Relaxed structures: LaGe2TaO8

In LaGe2TaO8, one Ge atom in 4 (site 1 of 2) was replaced by Al or In. All runs used one cell of 24 atoms, in which the atoms and the lattice relaxed.

LaGe2TaO8 (I-4), relaxed in r2SCAN+rVV10:
{"group": "I-4", "cell": {"a": 4.921, "c": 11.113}, "sites": [["Ge", "2b", 0, 0, 0.5], ["Ge", "2d", 0, 0.5, 0.75], ["La", "2a", 0, 0, 0], ["O", "8g", 0.141, 0.2605, 0.4099], ["O", "8g", 0.1869, 0.7715, 0.8154], ["Ta", "2c", 0, 0.5, 0.25]]}

Al substituting for Ge (site 1 of 2) in LaGe2TaO8 (I-4), 1 in 4, spin-polarized, relaxed in r2SCAN:
24
Lattice="-2.4904 -2.4481 -5.5403 2.4904 2.4481 -5.5403 4.974 -4.8894 0" pbc="T T T"
O 3.604 -3.394 -9.038
O 1.37 -1.495 -9.038
Ge 4.948 -2.474 -8.315
Ge 0.026 -2.415 -8.315
O 5.886 -3.779 -7.585
O 0.929 -3.74 -7.561
O -0.912 -1.111 -7.585
O 4.045 -1.149 -7.561
O 3.208 -3.7 -6.531
O 1.766 -1.19 -6.531
Ge 2.487 -2.445 -5.516
La 0 0 -5.517
O 6.125 -3.063 -4.57
O -1.151 -1.827 -4.57
O 1.226 -3.165 -4.507
O 3.748 -1.725 -4.507
O 3.799 -4.003 -3.507
O 1.175 -0.886 -3.507
Ta 4.918 -2.495 -2.726
Ta 0.056 -2.394 -2.726
O 4.317 -3.553 -1.047
O 0.657 -1.336 -1.047
Al 0 0 -0.066
La 2.487 -2.445 -0.013

Al substituting for Ge (site 1 of 2) in LaGe2TaO8 (I-4), 1 in 4, spin-polarized, relaxed in PBEsol:
24
Lattice="-2.4692 -2.4647 -5.4939 2.4692 2.4647 -5.4939 4.937 -4.9282 0" pbc="T T T"
Al 0 0 -10.977
O 3.576 -3.397 -9.003
O 1.361 -1.531 -9.003
Ge 4.894 -2.479 -8.24
Ge 0.043 -2.449 -8.24
O 0.941 -3.795 -7.501
O 5.836 -3.796 -7.489
O -0.899 -1.132 -7.489
O 3.996 -1.133 -7.501
O 3.218 -3.723 -6.517
O 1.719 -1.206 -6.517
Ge 2.468 -2.464 -5.508
La 0 0 -5.458
O 1.196 -3.18 -4.497
O 6.073 -3.13 -4.456
O -1.136 -1.799 -4.456
O 3.741 -1.748 -4.497
O 3.77 -4.02 -3.482
O 1.167 -0.908 -3.482
Ta 4.913 -2.52 -2.738
Ta 0.023 -2.408 -2.738
O 4.302 -3.59 -1.014
O 0.635 -1.339 -1.014
La 2.468 -2.464 -0.035

Al substituting for Ge (site 1 of 2) in LaGe2TaO8 (I-4), 1 in 4, spin-polarized, relaxed in r2SCAN+rVV10:
24
Lattice="-2.4837 -2.4435 -5.5194 2.4837 2.4435 -5.5194 4.9635 -4.8831 0" pbc="T T T"
O 3.599 -3.388 -9.009
O 1.364 -1.495 -9.009
Ge 4.938 -2.471 -8.282
Ge 0.026 -2.412 -8.282
O 5.873 -3.775 -7.552
O -0.909 -1.108 -7.552
O 0.927 -3.733 -7.528
O 4.036 -1.151 -7.528
O 3.202 -3.695 -6.511
O 1.762 -1.189 -6.511
Ge 2.482 -2.442 -5.497
La 0 0 -5.497
O 1.224 -3.16 -4.486
O 6.109 -3.06 -4.548
O -1.146 -1.823 -4.548
O 3.739 -1.723 -4.486
O 3.79 -3.998 -3.498
O 1.173 -0.885 -3.498
Ta 4.908 -2.489 -2.719
Ta 0.056 -2.394 -2.719
O 4.305 -3.551 -1.043
O 0.658 -1.332 -1.043
Al 0 0 -0.064
La 2.482 -2.442 -0.013

In substituting for Ge (site 1 of 2) in LaGe2TaO8 (I-4), 1 in 4, spin-polarized, relaxed in r2SCAN:
24
Lattice="-2.7345 -2.5886 -5.5897 2.9849 2.7107 -5.7741 5.0557 -4.6358 -0.0626" pbc="T T T"
In 5.131 -4.527 -10.658
O 4.469 -2.72 -9.672
O 0.958 -3.79 -7.902
O 6.242 -3.128 -7.475
O -0.833 -1.341 -7.52
O 2.11 -0.884 -7.137
O 3.424 -3.658 -7.034
Ge 2.73 -2.276 -6.196
La 0.163 -0.209 -5.575
La -0.123 -4.627 -5.519
O 1.258 -2.684 -5.41
O 4.043 -1.521 -5.231
O 5.955 -2.655 -4.344
O 3.462 0.79 -4.266
O -0.95 -2.079 -4.064
O 3.908 -3.827 -3.525
O 1.2 -0.864 -3.476
Ge 2.626 0.019 -2.98
Ge 2.519 -4.627 -2.763
Ta 5.118 -2.532 -2.533
Ta -0.027 -2.061 -2.352
O 1.565 -3.293 -2.109
O 4.445 -3.327 -0.957
O 0.697 -1.066 -0.918

In substituting for Ge (site 1 of 2) in LaGe2TaO8 (I-4), 1 in 4, spin-polarized, relaxed in PBEsol:
24
Lattice="-2.6919 -2.5904 -5.5408 2.9756 2.6737 -5.7237 5.0519 -4.6514 -0.093" pbc="T T T"
In 5.169 -4.583 -10.632
O 0.811 -1.81 -9.772
O 4.444 -2.82 -9.609
O 0.951 -3.809 -7.805
O 4.532 -0.648 -7.824
O -0.823 -1.311 -7.485
O 6.257 -3.191 -7.426
O 3.441 -3.669 -6.998
O 2.121 -0.899 -7.014
Ge 2.791 -2.295 -6.071
La -0.079 -4.66 -5.513
La 0.164 -0.231 -5.545
O 1.302 -2.752 -5.317
O 4.139 -1.57 -5.122
O 5.971 -2.76 -4.375
O -0.934 -2.037 -4.054
O 3.892 -3.839 -3.554
O 1.199 -0.881 -3.483
Ge 2.608 0.024 -2.963
Ge 2.517 -4.659 -2.769
Ta 5.078 -2.515 -2.573
Ta -0.018 -2.074 -2.344
O 4.434 -3.34 -1.01
O 0.737 -1.049 -0.945

In substituting for Ge (site 1 of 2) in LaGe2TaO8 (I-4), 1 in 4, spin-polarized, relaxed in r2SCAN+rVV10:
24
Lattice="-2.7088 -2.578 -5.5522 2.9767 2.6883 -5.7399 5.0521 -4.6357 -0.0749" pbc="T T T"
In 5.142 -4.542 -10.625
O 4.459 -2.764 -9.608
O 0.965 -3.778 -7.837
O -0.819 -1.317 -7.492
O 6.249 -3.146 -7.43
O 2.114 -0.9 -7.077
O 3.439 -3.643 -7.006
Ge 2.755 -2.28 -6.129
La -0.1 -4.625 -5.487
La 0.166 -0.209 -5.549
O 1.295 -2.712 -5.337
O 4.076 -1.533 -5.166
O 5.947 -2.688 -4.36
O 3.456 0.774 -4.256
O -0.942 -2.066 -4.05
O 3.896 -3.826 -3.528
O 1.2 -0.869 -3.468
Ge 2.617 0.018 -2.965
Ge 2.52 -4.631 -2.751
Ta 5.102 -2.519 -2.547
Ta -0.019 -2.062 -2.344
O 1.568 -3.299 -2.092
O 4.446 -3.323 -0.976
O 0.718 -1.049 -0.932
